Relaxed structures from a DFT study of Au on C's site in SiC (F-43m)

They can include metastable forms and reference structures, such as a clean host or a free molecule. Learned potentials proposed many of the starting structures, and made any amorphous part.

A periodic cell (AuC35Si36, net moment 1 μB), relaxed in HSE06:
72
Lattice="0 -4.3567 8.7134 8.7134 0 4.3567 -4.3567 8.7134 0" pbc="T T T"
C -1.176 3.346 1.058
Au 1.048 1.209 1.248
Si -2.227 4.395 2.189
Si 0.041 6.483 2.18
Si 2.421 -0.214 2.385
Si -0.368 2.475 2.498
C 1.095 -1.145 3.318
C 3.353 1.082 3.335
C 1.119 3.302 3.306
C -1.085 5.438 3.272
C 3.265 5.432 3.26
C 1.105 7.606 3.26
C -1.186 1.054 3.368
Si 2.182 6.512 4.344
Si -0.003 -0.008 4.36
Si 4.415 -0.018 4.394
Si 2.194 2.175 4.354
Si 6.523 2.185 4.351
Si -0.006 4.362 4.379
Si 4.353 4.352 4.352
Si -2.164 6.498 4.391
C 3.287 -1.099 5.445
C 1.091 1.102 5.419
C 3.277 3.261 5.443
C 1.121 5.446 5.432
C 5.413 5.472 5.44
C 3.255 7.623 5.44
C 5.477 1.092 5.47
C -1.091 3.256 5.454
C -3.269 5.419 5.462
Si -0.005 -2.18 6.513
Si 2.193 0.025 6.491
Si -0.001 2.177 6.532
Si 4.361 2.182 6.537
Si -2.174 4.337 6.532
Si 2.193 4.35 6.531
Si 0.048 6.532 6.504
Si 4.349 6.545 6.539
Si 6.54 -0.002 6.551
C -1.012 5.417 7.537
C 1.087 -1.055 7.556
C 5.447 -1.094 7.618
C -1.09 1.086 7.615
C 3.275 1.081 7.611
C -3.273 3.239 7.602
C 1.103 3.252 7.612
C 5.427 3.27 7.631
C 3.265 5.45 7.622
Si 2.37 -2.052 8.465
Si 6.536 -2.174 8.703
Si -0.002 -0.002 8.7
Si 4.374 0.005 8.698
Si -2.18 2.167 8.713
Si 2.186 2.164 8.699
Si 0.009 4.335 8.691
Si 4.344 4.354 8.712
Si 6.49 2.184 8.756
C 5.429 -3.276 9.774
C 3.294 -1.096 9.794
C 7.618 -1.093 9.802
C 1.115 1.051 9.789
C 5.416 1.082 9.831
C -1.022 3.193 9.79
C 3.258 3.256 9.794
Si 2.145 4.344 10.848
Si 4.368 -2.194 10.884
Si 2.192 -0.02 10.882
Si 6.53 -0.004 10.895
Si 4.336 2.154 10.881
C 7.567 -3.259 11.915
C 5.437 -1.095 11.974
Si 4.204 4.248 12.886

A periodic cell (AuC35Si36, charge -1), relaxed in HSE06:
72
Lattice="0 -4.3567 8.7134 8.7134 0 4.3567 -4.3567 8.7134 0" pbc="T T T"
Au 1.156 1.06 1.149
C -1.149 3.329 1.077
Si -2.212 4.391 2.189
Si 0.031 6.492 2.186
Si -0.24 2.341 2.38
Si 2.448 -0.188 2.47
C 1.102 3.299 3.291
C -1.088 5.434 3.279
C 3.263 5.437 3.26
C 1.102 7.611 3.265
C 1.093 -1.16 3.353
C -1.167 1.078 3.359
C 3.4 1.103 3.397
Si 2.183 6.517 4.345
Si 0.002 0.002 4.359
Si 4.428 -0.01 4.417
Si 2.198 2.188 4.351
Si 6.522 2.193 4.35
Si -0.004 4.36 4.375
Si 4.35 4.363 4.354
Si -2.168 6.494 4.404
C 1.094 1.118 5.417
C -1.097 3.263 5.447
C 1.114 5.447 5.426
C 3.244 7.624 5.437
C 3.286 -1.095 5.451
C 5.495 1.098 5.487
C 3.276 3.276 5.452
C -3.278 5.417 5.477
C 5.419 5.47 5.45
Si -0.018 -2.169 6.514
Si 2.191 0.037 6.49
Si -0.004 2.188 6.531
Si 4.365 2.188 6.539
Si -2.184 4.337 6.54
Si 2.187 4.362 6.537
Si 0.041 6.531 6.508
Si 4.353 6.559 6.543
Si 6.552 0.004 6.56
C 1.073 -1.025 7.54
C -1.019 5.419 7.526
C 5.447 -1.089 7.616
C -1.097 1.102 7.621
C 3.274 1.091 7.611
C -3.289 3.244 7.604
C 1.093 3.264 7.616
C 5.434 3.279 7.634
C 3.261 5.46 7.626
Si 2.361 -2.022 8.446
Si 6.526 -2.166 8.706
Si -0.002 0.011 8.704
Si 4.367 0.006 8.698
Si -2.188 2.186 8.725
Si 2.182 2.172 8.697
Si 6.497 2.186 8.749
Si -0.021 4.344 8.693
Si 4.342 4.362 8.714
C 5.401 -3.268 9.764
C 3.292 -1.08 9.795
C 7.61 -1.078 9.797
C 1.116 1.063 9.794
C 5.418 1.092 9.82
C -1.027 3.198 9.809
C 3.25 3.264 9.791
Si 2.118 4.353 10.831
Si 4.352 -2.186 10.891
Si 2.188 -0.015 10.88
Si 6.527 0.009 10.896
Si 4.333 2.161 10.88
C 7.51 -3.242 11.867
C 5.436 -1.078 11.977
Si 4.143 4.292 12.853

A periodic cell (AuC35Si36, charge -3), relaxed in HSE06:
72
Lattice="0 -4.3567 8.7134 8.7134 0 4.3567 -4.3567 8.7134 0" pbc="T T T"
Au 1.249 1.052 1.039
C -1.144 3.337 1.077
Si -2.199 4.389 2.193
Si 0.037 6.496 2.196
Si -0.128 2.336 2.276
Si 2.386 -0.247 2.439
C -1.095 1.1 3.306
C 1.108 3.321 3.294
C -1.086 5.436 3.284
C 3.273 5.445 3.271
C 1.101 7.611 3.277
C 1.082 -1.193 3.391
C 3.352 1.087 3.372
Si 4.134 8.566 4.235
Si 2.195 2.198 4.344
Si 0.011 0.005 4.363
Si 4.404 -0.006 4.407
Si -2.163 2.195 4.372
Si 6.537 2.191 4.354
Si -0.009 4.366 4.384
Si 4.36 4.367 4.357
Si -2.165 6.485 4.422
Si 2.158 6.493 4.357
C 1.092 1.142 5.415
C 3.282 -1.089 5.46
C 5.491 1.099 5.479
C -1.094 3.281 5.462
C 3.278 3.282 5.451
C -3.274 5.41 5.498
C 1.082 5.442 5.454
C 5.427 5.472 5.46
C 3.188 7.548 5.463
Si -0.005 -2.17 6.548
Si 4.375 -2.175 6.545
Si 2.194 0.061 6.488
Si -0.008 2.199 6.545
Si 4.372 2.197 6.541
Si 2.182 4.364 6.548
Si 6.566 0.007 6.557
Si -2.184 4.349 6.579
Si 4.345 6.552 6.559
C 1.067 -0.964 7.514
C 5.461 -1.077 7.627
C -1.098 1.109 7.628
C 3.282 1.112 7.613
C -3.287 3.233 7.615
C 1.089 3.274 7.63
C 5.451 3.279 7.635
C 3.264 5.444 7.64
C -1.062 5.452 7.585
Si 2.377 -1.856 8.501
Si 6.531 -2.167 8.714
Si 0 0.02 8.701
Si 4.412 0.058 8.697
Si -2.183 2.198 8.728
Si 2.185 2.181 8.702
Si -0.034 4.357 8.712
Si 4.354 4.356 8.724
C 5.411 -3.266 9.783
C 7.62 -1.083 9.809
C 3.376 -0.969 9.815
C 1.125 1.063 9.801
C 5.479 1.117 9.802
C -1.006 3.176 9.812
C 3.261 3.26 9.801
Si 4.337 -2.177 10.888
Si 2.21 0 10.889
Si 6.54 0.011 10.903
Si 4.355 2.16 10.882
Si 2.14 4.35 10.858
C 7.54 -3.265 11.911
C 5.445 -1.084 11.982

A periodic cell (AuC35Si36, charge -2, net moment 1 μB), relaxed in HSE06:
72
Lattice="0 -4.3567 8.7134 8.7134 0 4.3567 -4.3567 8.7134 0" pbc="T T T"
Au 1.127 0.993 1.056
C -1.136 3.324 1.074
Si -2.205 4.382 2.185
Si 0.018 6.498 2.183
Si -0.153 2.341 2.335
Si 2.411 -0.185 2.446
C -1.127 1.088 3.319
C 1.106 3.324 3.306
C -1.094 5.434 3.276
C 3.262 5.438 3.261
C 1.088 7.607 3.262
C 1.085 -1.163 3.356
C 3.376 1.101 3.381
Si 2.194 2.196 4.349
Si 6.534 2.187 4.346
Si 2.155 6.497 4.345
Si 0 0 4.356
Si 4.413 -0.011 4.407
Si -0.015 4.362 4.379
Si 4.351 4.364 4.351
Si -2.173 6.494 4.402
C 1.091 1.121 5.415
C -1.102 3.266 5.447
C 1.08 5.436 5.441
C 3.192 7.565 5.44
C 3.279 -1.095 5.451
C 5.49 1.096 5.477
C 3.274 3.278 5.45
C -3.28 5.413 5.477
C 5.422 5.468 5.45
Si -0.017 -2.178 6.529
Si 2.188 0.036 6.492
Si 6.558 -0.002 6.549
Si -0.012 2.19 6.531
Si 4.365 2.191 6.536
Si 2.178 4.36 6.538
Si 0.019 6.531 6.527
Si 4.343 6.557 6.541
Si -2.194 4.335 6.553
C 1.069 -1.012 7.542
C 5.45 -1.088 7.613
C -1.1 1.102 7.619
C 3.274 1.096 7.606
C -3.291 3.203 7.57
C 1.085 3.264 7.616
C 5.439 3.275 7.629
C -1.055 5.434 7.561
C 3.259 5.449 7.627
Si 2.354 -1.964 8.509
Si 6.526 -2.168 8.702
Si -0.007 0.013 8.698
Si 4.383 0.02 8.69
Si -2.194 2.191 8.714
Si 2.177 2.172 8.692
Si 6.521 2.185 8.727
Si -0.032 4.348 8.692
Si 4.342 4.354 8.711
C 5.396 -3.268 9.761
C 7.613 -1.084 9.798
C 3.327 -1.026 9.804
C 1.11 1.065 9.794
C 5.444 1.089 9.79
C -1.033 3.202 9.804
C 3.248 3.256 9.784
Si 2.115 4.345 10.83
Si 4.348 -2.177 10.888
Si 2.194 -0.006 10.885
Si 6.53 0.007 10.891
Si 4.337 2.146 10.862
C 7.502 -3.256 11.862
C 5.44 -1.081 11.978
Si 4.096 4.193 12.833

A periodic cell (AuC35Si36, charge +1, net moment 2 μB), relaxed in HSE06:
72
Lattice="0 -4.3567 8.7134 8.7134 0 4.3567 -4.3567 8.7134 0" pbc="T T T"
Au 1.04 1.058 1.116
C -1.131 3.312 1.084
Si -2.215 4.389 2.19
Si 0.03 6.492 2.181
Si 2.434 -0.173 2.412
Si -0.239 2.399 2.437
C 1.093 -1.117 3.305
C -1.147 1.077 3.343
C 3.359 1.102 3.348
C 1.107 3.314 3.318
C -1.089 5.44 3.277
C 3.265 5.432 3.261
C 1.093 7.61 3.263
Si 2.162 6.496 4.344
Si 0.003 0.005 4.374
Si 4.418 -0.008 4.405
Si 2.195 2.186 4.373
Si 6.526 2.181 4.356
Si -0.006 4.376 4.395
Si 4.357 4.356 4.355
Si -2.169 6.506 4.393
C 3.284 -1.094 5.449
C 1.094 1.103 5.435
C 1.106 5.441 5.444
C 5.429 5.462 5.444
C 3.234 7.597 5.441
C 5.48 1.094 5.474
C -1.094 3.262 5.451
C 3.281 3.271 5.452
C -3.274 5.429 5.458
Si -0.01 -2.181 6.515
Si 2.193 0.026 6.504
Si 6.542 0.004 6.548
Si 0 2.181 6.536
Si 4.365 2.184 6.54
Si -2.185 4.343 6.526
Si 2.191 4.356 6.538
Si 0.043 6.536 6.51
Si 4.355 6.538 6.532
C 1.084 -1.067 7.587
C 5.452 -1.091 7.618
C -1.087 1.09 7.624
C 3.276 1.084 7.616
C -3.274 3.215 7.574
C 1.097 3.26 7.616
C 5.439 3.272 7.634
C -1.037 5.425 7.558
C 3.269 5.454 7.624
Si 2.386 -2.024 8.501
Si 6.537 -2.173 8.706
Si 0.003 0.008 8.713
Si 4.383 0.013 8.698
Si -2.185 2.167 8.714
Si 2.182 2.169 8.698
Si 0.007 4.346 8.692
Si 4.345 4.357 8.713
Si 6.496 2.184 8.756
C 5.418 -3.267 9.767
C 3.302 -1.076 9.805
C 7.622 -1.086 9.8
C 1.109 1.067 9.796
C 5.434 1.077 9.813
C -1.044 3.224 9.797
C 3.256 3.257 9.791
Si 2.125 4.345 10.832
Si 4.38 -2.18 10.891
Si 2.185 -0.006 10.887
Si 6.538 0 10.896
Si 4.336 2.137 10.859
C 7.536 -3.257 11.89
C 5.45 -1.084 11.982
Si 4.116 4.17 12.802

A periodic cell (AuC35Si36, net moment 3 μB), relaxed in HSE06:
72
Lattice="0 -4.3567 8.7134 8.7134 0 4.3567 -4.3567 8.7134 0" pbc="T T T"
Au 1.1 1.063 1.083
C -1.144 3.33 1.08
Si -2.214 4.392 2.188
Si 0.033 6.486 2.182
Si 2.388 -0.222 2.401
Si -0.183 2.396 2.371
C 1.084 -1.159 3.342
C -1.123 1.091 3.315
C 3.335 1.088 3.329
C 1.106 3.335 3.32
C -1.091 5.439 3.281
C 3.267 5.435 3.264
C 1.093 7.605 3.266
Si 0.003 0.003 4.366
Si 4.404 -0.008 4.393
Si 2.189 2.191 4.355
Si 6.53 2.181 4.357
Si -0.008 4.376 4.396
Si 4.356 4.358 4.355
Si -2.173 6.493 4.408
Si 2.154 6.489 4.353
C 1.091 1.116 5.419
C 3.276 3.271 5.448
C 5.422 5.465 5.449
C 3.205 7.566 5.449
C 3.281 -1.093 5.451
C 5.475 1.093 5.468
C -1.095 3.268 5.454
C -3.275 5.415 5.475
C 1.089 5.438 5.455
Si -0.006 -2.182 6.526
Si 2.189 0.042 6.49
Si 6.546 0.004 6.544
Si -0.004 2.183 6.532
Si 4.366 2.188 6.536
Si -2.188 4.34 6.547
Si 2.182 4.353 6.54
Si 0.032 6.537 6.524
Si 4.343 6.534 6.543
C 5.455 -1.087 7.62
C 1.08 -1.022 7.55
C -1.091 1.09 7.618
C 3.277 1.094 7.611
C -3.275 3.195 7.572
C 1.089 3.259 7.619
C 5.442 3.274 7.632
C -1.054 5.438 7.578
C 3.262 5.441 7.632
Si 2.37 -1.952 8.509
Si 6.533 -2.177 8.709
Si 0 0.011 8.704
Si 4.395 0.027 8.696
Si -2.186 2.166 8.714
Si 2.18 2.169 8.7
Si 6.517 2.188 8.74
Si -0.007 4.348 8.702
Si 4.347 4.351 8.72
C 5.421 -3.272 9.777
C 7.62 -1.09 9.801
C 3.334 -1.034 9.806
C 1.113 1.061 9.795
C 5.452 1.086 9.797
C -1.031 3.196 9.799
C 3.256 3.252 9.794
Si 2.137 4.344 10.849
Si 4.367 -2.182 10.887
Si 2.194 -0.003 10.887
Si 6.536 -0.001 10.891
Si 4.345 2.135 10.858
C 7.555 -3.269 11.915
C 5.446 -1.088 11.981
Si 4.141 4.146 12.86

A periodic cell (AuC35Si36, charge +3), relaxed in DD-RSH-CAM:
72
Lattice="0 -4.3567 8.7134 8.7134 0 4.3567 -4.3567 8.7134 0" pbc="T T T"
Au 1.085 1.084 1.091
C -1.123 3.305 1.08
Si -2.226 4.399 2.194
Si 0.037 6.49 2.185
Si 2.433 -0.251 2.431
Si -0.249 2.433 2.426
C 1.079 -1.118 3.303
C -1.117 1.089 3.303
C 3.305 1.1 3.298
C 1.102 3.301 3.296
C -1.091 5.444 3.277
C 3.265 5.436 3.262
C 1.092 7.615 3.265
Si 2.15 6.488 4.344
Si 0.002 0.009 4.385
Si 4.404 -0.006 4.393
Si 2.182 2.187 4.378
Si 6.512 2.183 4.358
Si -0.012 4.383 4.401
Si 4.353 4.351 4.354
Si -2.17 6.5 4.404
C 3.278 -1.087 5.447
C 1.084 1.109 5.437
C 3.271 3.271 5.445
C 1.104 5.44 5.45
C 5.428 5.456 5.441
C 5.458 1.101 5.461
C -1.095 3.271 5.456
C -3.277 5.433 5.458
C 3.235 7.598 5.454
Si -0.003 -2.176 6.511
Si 2.194 0.048 6.496
Si 6.523 0.013 6.537
Si -0.003 2.186 6.542
Si 4.357 2.192 6.536
Si -2.188 4.357 6.524
Si 2.189 4.351 6.542
Si 4.351 6.518 6.537
Si 0.048 6.551 6.508
C 1.078 -1.054 7.588
C 5.455 -1.083 7.622
C -1.092 1.091 7.623
C 3.274 1.095 7.617
C -3.265 3.233 7.595
C 1.089 3.267 7.62
C 5.44 3.275 7.631
C -1.06 5.44 7.591
C 3.266 5.449 7.625
Si 2.423 -1.929 8.464
Si 6.543 -2.172 8.708
Si 0 0.026 8.71
Si 4.393 0.036 8.694
Si -2.185 2.154 8.715
Si 2.179 2.179 8.701
Si 0.022 4.356 8.705
Si 4.344 4.358 8.714
Si 6.496 2.201 8.757
C 5.438 -3.261 9.783
C 3.303 -1.061 9.81
C 7.622 -1.085 9.802
C 1.103 1.076 9.792
C 5.447 1.085 9.815
C -1.057 3.233 9.79
C 3.26 3.261 9.797
Si 2.14 4.344 10.845
Si 4.386 -2.178 10.886
Si 2.181 0.012 10.883
Si 6.539 -0.003 10.899
Si 4.335 2.138 10.853
C 7.587 -3.256 11.947
C 5.445 -1.087 11.981
Si 4.101 4.107 12.815

A periodic cell (AuC35Si36, charge +2, net moment 1 μB), relaxed in DD-RSH-CAM:
72
Lattice="0 -4.3567 8.7134 8.7134 0 4.3567 -4.3567 8.7134 0" pbc="T T T"
Au 1.075 1.217 1.104
C -1.14 3.313 1.079
Si -2.225 4.396 2.192
Si 0.032 6.496 2.181
Si 2.387 -0.211 2.372
Si -0.308 2.433 2.477
C 1.078 -1.113 3.293
C -1.165 1.073 3.345
C 3.298 1.096 3.288
C 1.104 3.301 3.302
C -1.093 5.447 3.274
C 3.264 5.436 3.263
C 1.093 7.614 3.263
Si 2.16 6.498 4.342
Si -0.007 0.003 4.381
Si 4.395 -0.009 4.382
Si 2.181 2.184 4.37
Si 6.515 2.181 4.361
Si -0.012 4.38 4.393
Si 4.352 4.35 4.353
Si -2.173 6.509 4.392
C 3.279 -1.09 5.442
C 1.084 1.104 5.433
C 3.273 3.265 5.443
C 1.115 5.442 5.437
C 5.423 5.46 5.441
C 5.455 1.094 5.459
C -1.094 3.265 5.453
C -3.273 5.432 5.456
C 3.235 7.601 5.454
Si 0 -2.181 6.518
Si 2.194 0.039 6.499
Si 6.521 0.005 6.545
Si -0.002 2.182 6.54
Si 4.357 2.189 6.537
Si 2.19 4.35 6.536
Si -2.178 4.351 6.526
Si 0.054 6.542 6.497
Si 4.345 6.524 6.537
C 1.083 -1.061 7.583
C 5.451 -1.09 7.622
C -1.088 1.085 7.623
C 3.276 1.09 7.618
C -3.265 3.237 7.603
C 1.098 3.259 7.617
C 5.436 3.273 7.633
C -1.017 5.423 7.55
C 3.265 5.447 7.625
Si 2.469 -1.951 8.43
Si 6.541 -2.175 8.707
Si 0.004 0.014 8.713
Si 4.392 0.029 8.698
Si -2.182 2.156 8.713
Si 2.185 2.175 8.702
Si 0.025 4.348 8.696
Si 4.344 4.355 8.714
Si 6.488 2.193 8.765
C 5.44 -3.268 9.785
C 3.314 -1.063 9.811
C 7.621 -1.093 9.806
C 1.105 1.072 9.794
C 5.436 1.087 9.829
C -1.055 3.229 9.787
C 3.262 3.26 9.801
Si 4.383 -2.181 10.886
Si 2.183 0.002 10.884
Si 6.537 -0.006 10.9
Si 4.337 2.145 10.869
Si 2.149 4.344 10.855
C 7.595 -3.26 11.957
C 5.446 -1.093 11.982
Si 4.155 4.152 12.874

A periodic cell (AuC35Si36, charge +1), relaxed in DD-RSH-CAM:
72
Lattice="0 -4.3567 8.7134 8.7134 0 4.3567 -4.3567 8.7134 0" pbc="T T T"
C -1.153 3.32 1.051
Au 0.981 1.307 1.216
Si -2.218 4.383 2.19
Si 0.033 6.495 2.176
Si 2.374 -0.194 2.324
Si -0.424 2.54 2.589
C 1.085 -1.113 3.277
C 3.303 1.083 3.278
C 1.133 3.3 3.309
C -1.088 5.448 3.266
C 3.268 5.433 3.263
C 1.099 7.607 3.258
C -1.187 1.041 3.363
Si 4.357 4.345 4.349
Si 2.17 6.503 4.341
Si -0.008 -0.009 4.369
Si 4.394 -0.019 4.374
Si 2.19 2.174 4.363
Si 6.521 2.176 4.353
Si -0.011 4.366 4.38
Si -2.165 6.513 4.378
C 3.283 -1.098 5.441
C 1.089 1.092 5.429
C 3.279 3.257 5.439
C -3.265 5.427 5.448
C 1.117 5.444 5.435
C 5.423 5.459 5.437
C 3.244 7.604 5.446
C 5.459 1.086 5.454
C -1.088 3.256 5.46
Si 0.006 -2.189 6.517
Si 2.198 0.02 6.502
Si 6.526 -0.008 6.546
Si 0.002 2.176 6.537
Si 4.359 2.181 6.536
Si -2.169 4.341 6.527
Si 2.195 4.345 6.528
Si 0.05 6.535 6.502
Si 4.346 6.527 6.531
C -1.009 5.415 7.546
C 1.092 -1.079 7.582
C 5.448 -1.098 7.62
C -1.082 1.078 7.617
C 3.279 1.079 7.614
C -3.263 3.236 7.603
C 1.109 3.25 7.612
C 5.427 3.265 7.629
C 3.269 5.444 7.62
Si 2.434 -2.023 8.468
Si 6.545 -2.178 8.702
Si 0.006 0 8.703
Si 4.39 0.015 8.698
Si -2.177 2.151 8.705
Si 2.192 2.166 8.698
Si 0.03 4.337 8.687
Si 4.346 4.348 8.708
Si 6.492 2.186 8.759
C 5.447 -3.277 9.782
C 3.316 -1.08 9.804
C 7.627 -1.103 9.806
C 1.109 1.062 9.791
C 5.43 1.083 9.834
C -1.047 3.221 9.777
C 3.265 3.254 9.8
Si 4.384 -2.188 10.882
Si 2.194 -0.009 10.884
Si 6.539 -0.011 10.896
Si 4.34 2.147 10.877
Si 2.16 4.337 10.86
C 7.606 -3.27 11.955
C 5.447 -1.102 11.976
Si 4.205 4.182 12.902

A periodic cell (AuC35Si36, net moment 1 μB), relaxed in DD-RSH-CAM:
72
Lattice="0 -4.3567 8.7134 8.7134 0 4.3567 -4.3567 8.7134 0" pbc="T T T"
C -1.159 3.335 1.052
Au 0.993 1.179 1.235
Si -2.216 4.387 2.188
Si 0.035 6.491 2.178
Si 2.429 -0.186 2.376
Si -0.373 2.514 2.533
C 1.094 -1.125 3.297
C 3.358 1.088 3.335
C 1.131 3.311 3.316
C -1.086 5.444 3.269
C 3.267 5.433 3.26
C 1.101 7.606 3.259
C -1.17 1.049 3.355
Si 6.527 2.18 4.348
Si 4.357 4.352 4.35
Si 2.172 6.504 4.343
Si 0.002 -0.005 4.362
Si 4.413 -0.017 4.395
Si 2.199 2.177 4.361
Si -0.009 4.364 4.38
Si -2.164 6.508 4.381
C 3.285 -1.099 5.447
C 1.095 1.097 5.427
C 3.282 3.264 5.445
C 1.109 5.446 5.439
C 5.421 5.466 5.44
C 3.242 7.607 5.438
C 5.479 1.089 5.468
C -1.089 3.256 5.456
C -3.267 5.424 5.453
Si -0.005 -2.185 6.512
Si 2.195 0.017 6.503
Si 6.541 -0.005 6.548
Si 0.002 2.18 6.534
Si 4.364 2.181 6.538
Si -2.176 4.337 6.529
Si 2.194 4.353 6.53
Si 0.04 6.532 6.512
Si 4.351 6.542 6.53
C 1.088 -1.074 7.578
C 5.447 -1.095 7.618
C -1.084 1.087 7.616
C 3.277 1.079 7.613
C -3.272 3.231 7.591
C 1.105 3.255 7.611
C 5.429 3.268 7.629
C -1.028 5.418 7.552
C 3.269 5.452 7.621
Si 2.373 -2.058 8.504
Si 6.54 -2.173 8.702
Si 0.003 0.002 8.702
Si 4.381 0.007 8.698
Si -2.181 2.166 8.71
Si 2.189 2.166 8.696
Si 6.501 2.185 8.747
Si 0.011 4.338 8.687
Si 4.346 4.352 8.707
C 5.428 -3.275 9.77
C 3.303 -1.09 9.8
C 7.625 -1.093 9.8
C 1.114 1.059 9.792
C 5.428 1.081 9.823
C -1.031 3.208 9.785
C 3.26 3.255 9.792
Si 2.142 4.342 10.841
Si 4.377 -2.188 10.887
Si 2.195 -0.013 10.884
Si 6.538 -0.003 10.894
Si 4.34 2.148 10.873
C 7.559 -3.264 11.901
C 5.446 -1.092 11.975
Si 4.176 4.217 12.858

A periodic cell (AuC35Si36, net moment 1 μB), relaxed in DD-RSH-CAM:
72
Lattice="0 -4.3567 8.7134 8.7134 0 4.3567 -4.3567 8.7134 0" pbc="T T T"
C -1.174 3.344 1.056
Au 1.048 1.204 1.245
Si -2.225 4.393 2.19
Si 0.04 6.485 2.181
Si 2.431 -0.223 2.395
Si -0.375 2.488 2.507
C 1.092 -1.145 3.317
C 3.354 1.083 3.337
C 1.122 3.302 3.306
C -1.086 5.438 3.271
C 3.265 5.432 3.261
C 1.104 7.606 3.261
C -1.182 1.053 3.364
Si 2.18 6.511 4.344
Si -0.003 -0.008 4.361
Si 4.414 -0.02 4.395
Si 2.194 2.175 4.356
Si 6.522 2.184 4.35
Si -0.008 4.362 4.378
Si 4.353 4.352 4.352
Si -2.163 6.499 4.39
C 3.286 -1.1 5.447
C 1.09 1.101 5.421
C 3.277 3.262 5.444
C 1.119 5.445 5.433
C 5.414 5.47 5.44
C 3.253 7.62 5.442
C 5.476 1.092 5.47
C -1.091 3.255 5.454
C -3.269 5.419 5.46
Si -0.005 -2.181 6.511
Si 2.193 0.025 6.493
Si -0.001 2.179 6.533
Si 4.36 2.183 6.538
Si -2.174 4.337 6.531
Si 2.193 4.351 6.532
Si 0.047 6.532 6.505
Si 4.349 6.542 6.538
Si 6.538 -0.003 6.55
C -1.015 5.416 7.539
C 1.084 -1.055 7.557
C 5.447 -1.094 7.618
C -1.09 1.086 7.615
C 3.274 1.081 7.612
C -3.272 3.238 7.601
C 1.102 3.253 7.612
C 5.427 3.269 7.63
C 3.265 5.45 7.622
Si 2.378 -2.04 8.46
Si 6.537 -2.174 8.702
Si -0.002 0.002 8.7
Si 4.374 0.006 8.698
Si -2.18 2.165 8.713
Si 2.187 2.165 8.698
Si 0.01 4.336 8.691
Si 4.344 4.353 8.71
Si 6.492 2.184 8.753
C 5.43 -3.275 9.774
C 3.296 -1.094 9.798
C 7.618 -1.092 9.801
C 1.115 1.053 9.79
C 5.418 1.083 9.829
C -1.023 3.194 9.788
C 3.259 3.256 9.794
Si 2.145 4.343 10.847
Si 4.369 -2.194 10.886
Si 2.192 -0.017 10.882
Si 6.531 -0.005 10.895
Si 4.336 2.153 10.88
C 7.566 -3.258 11.913
C 5.437 -1.095 11.975
Si 4.193 4.238 12.877

A periodic cell (AuC35Si36, charge -1), relaxed in DD-RSH-CAM:
72
Lattice="0 -4.3567 8.7134 8.7134 0 4.3567 -4.3567 8.7134 0" pbc="T T T"
Au 1.151 1.05 1.147
C -1.146 3.327 1.074
Si -2.211 4.389 2.189
Si 0.029 6.494 2.186
Si -0.24 2.356 2.385
Si 2.457 -0.195 2.475
C 1.089 -1.156 3.347
C -1.16 1.078 3.35
C 1.107 3.301 3.292
C -1.089 5.434 3.277
C 3.264 5.438 3.261
C 1.101 7.612 3.265
C 3.398 1.104 3.397
Si 6.522 2.192 4.349
Si 2.179 6.516 4.345
Si 0.002 0.003 4.36
Si 4.425 -0.01 4.417
Si 2.198 2.189 4.355
Si -0.007 4.362 4.375
Si 4.35 4.362 4.354
Si -2.168 6.496 4.401
C 1.093 1.117 5.42
C -1.097 3.263 5.447
C 1.109 5.448 5.429
C 5.42 5.468 5.45
C 3.241 7.621 5.439
C 3.284 -1.096 5.453
C 5.494 1.097 5.486
C 3.276 3.276 5.452
C -3.277 5.418 5.474
Si -0.018 -2.17 6.513
Si 2.191 0.035 6.493
Si -0.004 2.189 6.533
Si 4.364 2.188 6.54
Si -2.185 4.338 6.539
Si 2.187 4.362 6.537
Si 0.036 6.532 6.513
Si 4.352 6.556 6.542
Si 6.55 0.003 6.559
C 1.071 -1.028 7.545
C -1.027 5.419 7.535
C 5.447 -1.089 7.617
C -1.096 1.102 7.621
C 3.274 1.09 7.612
C -3.287 3.243 7.602
C 1.093 3.265 7.617
C 5.435 3.277 7.632
C 3.261 5.459 7.626
Si 2.366 -2.009 8.449
Si 6.528 -2.166 8.705
Si -0.002 0.015 8.704
Si 4.368 0.007 8.697
Si -2.188 2.184 8.724
Si 2.183 2.174 8.696
Si 6.501 2.186 8.745
Si -0.019 4.345 8.694
Si 4.343 4.361 8.712
C 5.403 -3.268 9.765
C 3.294 -1.078 9.8
C 7.612 -1.078 9.797
C 1.116 1.066 9.795
C 5.423 1.092 9.818
C -1.03 3.2 9.805
C 3.252 3.264 9.791
Si 2.12 4.352 10.831
Si 4.354 -2.186 10.892
Si 2.19 -0.011 10.881
Si 6.528 0.008 10.896
Si 4.334 2.16 10.879
C 7.512 -3.243 11.867
C 5.437 -1.079 11.978
Si 4.134 4.277 12.844
